Computed properties of Al8C3SiGe2 (Cm)

This crystal was modelled from Al8C3Si3 (Cm; itself made from Al4C3 by substitution) by replacing 66.7% of the Si by Ge in an ordered pattern.

PBE: plane-wave DFT (VASP), gave the structure
PET-MAD-S 1.6: machine-learned potential, relaxed for itself

Computing times, on virtual CPUs of a shared server
Method | k-points | One run
PBE (VASP) | 10×5×10 | 3.8 min on 8 CPUs
PET-MAD-S 1.6 | n/a | under 1 s on 1 CPU
One run is the wall time to compute the 14-atom cell from scratch, at fixed geometry with those k-points, plus any analysis of its bands, orbitals and charges, which differs between methods.

A machine-learned potential finds that this structure, once disturbed, distorts and gains at least 13 meV per atom. The density of states is a broadened average over interpolated bands, and can be 20% or more from the value at the Fermi level itself. The formation energy's elemental references include diamond-cubic C.

Formation energy (eV/atom): PBE gives 0.118, PET-MAD-S 1.6 gives 0.079
Volume per atom (Å³): PBE gives 16.23, PET-MAD-S 1.6 gives 15.99
Density of states within 0.4 eV of E_F (states/eV per atom): PBE gives 0.19

It has no band gap in PBE.

At 0 K, PET-MAD-S 1.6 finds it unstable against strain. In PBE it is unstable against its elements.

The crystal is monoclinic, Cm (No. 8), with a = 19.053 Å, b = 3.167 Å, c = 7.569 Å, β = 95.8°. Its sites are C 2a (0.9983, 0, 0.923), 2a (0.8301, 0, 0.625), 2a (0.4700, 0, 0.562); Al 2a (0.3574, 0, 0.486), 2a (0.2039, 0, 0.102), 2a (0.0040, 0, 0.405), 2a (0.4787, 0, 0.089), 2a (0.8040, 0, 0.880), 2a (0.7250, 0, 0.561), 2a (0.5412, 0, 0.800), 2a (0.9343, 0, 0.702); Ge 2a (0.1407, 0, 0.376), 2a (0.3427, 0, 0.143); Si 2a (0.6698, 0, 0.846).